Relaxed structures: CoAl6

Films of CoAl6 with (100) faces were cut to different thicknesses. Each has the bulk's composition, and bare surfaces. Indices refer to the conventional cell of the ordered crystal (C2/m). On the cubic axes of the simpler crystal in which Al and Co aren't told apart, (100) is of the type {310}. The in-plane lattice was held at the bulk's, and all atoms relaxed.

CoAl6 (C2/m), relaxed in PBE:
{"group": "C2/m", "cell": {"a": 8.724, "b": 3.91, "c": 6.171, "beta": 98.08}, "sites": [["Al", "4i", 0.0598, 0, 0.2288], ["Al", "4i", 0.1451, 0.5, 0.9117], ["Al", "4i", 0.2234, 0, 0.6371], ["Co", "2d", 0, 0.5, 0.5]]}

The (100) surface of CoAl6 (C2/m), 4.3 Å film, relaxed in PBE:
7
Lattice="3.9097 0 0 0 6.1716 0 0 0 16.8393" pbc="T T F"
Al 1.955 2.042 7.064
Al 0 0.259 7.327
Al 1.955 4.591 7.37
Co 0 2.506 8.42
Al 1.955 0.42 9.469
Al 0 4.752 9.512
Al 1.955 2.97 9.776

The (100) surface of CoAl6 (C2/m), 8.6 Å film, relaxed in PBE:
14
Lattice="3.9097 0 0 0 6.1716 0 0 0 21.1437" pbc="T T F"
Al 1.955 5.899 6.765
Al 0 1.446 7.182
Al 1.955 3.412 7.595
Al 0 5.231 8.73
Co 0 2.858 9.119
Al 1.955 1.194 9.252
Al 1.955 3.812 10.237
Al 0 0.619 10.907
Al 0 3.238 11.891
Co 1.955 1.573 12.024
Al 1.955 5.372 12.414
Al 0 1.02 13.549
Al 1.955 2.986 13.961
Al 0 4.705 14.379

The (100) surface of CoAl6 (C2/m), 12.9 Å film, relaxed in PBE:
21
Lattice="3.9097 0 0 0 6.1716 0 0 0 25.448" pbc="T T F"
Al 1.955 5.985 6.445
Al 0 1.512 6.929
Al 1.955 3.649 7.543
Al 1.955 1.216 8.814
Co 0 2.952 8.844
Al 0 5.346 8.98
Al 1.955 3.444 10.357
Al 0 1.555 10.826
Al 1.955 5.928 11.228
Al 0 3.73 12.326
Co 1.955 1.926 12.724
Al 0 0.121 13.122
Al 1.955 4.095 14.22
Al 0 2.297 14.622
Al 1.955 0.408 15.091
Al 0 4.677 16.468
Co 0 0.9 16.604
Al 1.955 2.636 16.634
Al 1.955 0.202 17.905
Al 0 2.339 18.519
Al 1.955 4.038 19.003
